Relaxed structures: CdAs2

In CdAs2, a fraction x of the As atoms was replaced by P. Every composition used one cell of 6 atoms with 4 of these sites, and the atoms and the lattice relaxed.

CdAsP (I212121), relaxed in PBEsol:
{"group": "I2_12_12_1", "cell": {"a": 4.548, "b": 7.53, "c": 8.075}, "sites": [["As", "4b", 0.25, 0.0541, 0.5], ["Cd", "4a", 0.1348, 0.5, 0.75], ["P", "4c", 0, 0.25, 0.3261]]}

CdP2 (I4122), relaxed in PBEsol:
{"group": "I4_122", "cell": {"a": 7.659, "c": 4.427}, "sites": [["Cd", "4a", 0, 0, 0], ["P", "8f", 0.0737, 0.25, 0.625]]}
